Relaxed structures: Ge

In pure Ge, every Ge atom was replaced by C, Si or Sn. Each began in the structure of Ge, and the atoms and the lattice relaxed within its symmetry.

Sn (P63/mmc), relaxed in PBEsol (VASP):
{"group": "P6_3/mmc", "cell": {"a": 4.61, "c": 7.57}, "sites": [["Sn", "4f", "1/3", "2/3", 0.5625]]}
